Relaxed structures: CdZn2Te3

One point defect at a time was put into CdZn2Te3: Zn vacancy (site 2 of 2); Cd-on-Te antisite (next to 1 Cd and 3 Zn). The perfect cell has 24 atoms. Its lattice was held, and the atoms relaxed.

A neutral Zn vacancy (site 2 of 2) in CdZn2Te3 (P3m1), 24-atom cell, spin-polarized, relaxed in PBE (VASP):
{"group": "P3m1", "cell": {"a": 8.933, "c": 11.006}, "sites": [["Cd", "1a", 0, 0, 0.5019], ["Cd", "3d", 0.0192, 0.5096, 0.5037], ["Te", "1a", 0, 0, 0.7621], ["Te", "1b", "1/3", "2/3", 0.3727], ["Te", "1c", "2/3", "1/3", 0.0841], ["Te", "3d", 0.002, 0.501, 0.7631], ["Te", "3d", 0.1697, 0.3395, 0.0875], ["Te", "3d", 0.3376, 0.1688, 0.4022], ["Zn", "1c", "2/3", "1/3", 0.8399], ["Zn", "3d", 0.1657, 0.3315, 0.8469], ["Zn", "3d", 0.3254, 0.1627, 0.1567]]}

A neutral Cd-on-Te antisite (next to 1 Cd and 3 Zn) in CdZn2Te3 (P3m1), 24-atom cell, relaxed in PBE (VASP):
{"group": "P3m1", "cell": {"a": 8.933, "c": 11.006}, "sites": [["Cd", "1a", 0, 0, 0.4905], ["Cd", "1a", 0, 0, 0.7631], ["Cd", "3d", 0.0024, 0.5012, 0.5073], ["Te", "1b", "1/3", "2/3", 0.4045], ["Te", "1c", "2/3", "1/3", 0.0862], ["Te", "3d", 0.1667, 0.3334, 0.0815], ["Te", "3d", 0.338, 0.169, 0.4033], ["Te", "3d", 0.501, 0.0019, 0.7644], ["Zn", "1b", "1/3", "2/3", 0.1604], ["Zn", "1c", "2/3", "1/3", 0.8434], ["Zn", "3d", 0.1694, 0.3388, 0.8354], ["Zn", "3d", 0.3312, 0.1656, 0.1587]]}
